Relaxed structures: OsGa3

In OsGa3, every Os atom was replaced by Fe or Ru. Each began in the structure of OsGa3, and the atoms and the lattice relaxed within its symmetry.

OsGa3 (P42/mnm), relaxed in vdW-DF-cx (SIESTA):
{"group": "P4_2/mnm", "cell": {"a": 6.526, "c": 6.803}, "sites": [["Ga", "4c", 0, 0.5, 0], ["Ga", "8j", 0.1557, 0.1557, 0.2349], ["Os", "4g", 0.1592, 0.8408, 0]]}

FeGa3 (P42/mnm), relaxed in vdW-DF-cx (SIESTA):
{"group": "P4_2/mnm", "cell": {"a": 6.233, "c": 6.519}, "sites": [["Fe", "4g", 0.1556, 0.8444, 0], ["Ga", "4c", 0, 0.5, 0], ["Ga", "8j", 0.1559, 0.1559, 0.2377]]}

RuGa3 (P42/mnm), relaxed in vdW-DF-cx (SIESTA):
{"group": "P4_2/mnm", "cell": {"a": 6.508, "c": 6.724}, "sites": [["Ga", "4c", 0, 0.5, 0], ["Ga", "8j", 0.1554, 0.1554, 0.2358], ["Ru", "4g", 0.158, 0.842, 0]]}

FeGa3 (P42/mnm), held on the lattice of OsGa3, relaxed in vdW-DF-cx (SIESTA):
{"group": "P4_2/mnm", "cell": {"a": 6.526, "c": 6.804}, "sites": [["Fe", "4g", 0.1583, 0.8417, 0], ["Ga", "4c", 0, 0.5, 0], ["Ga", "8j", 0.1551, 0.1551, 0.2347]]}
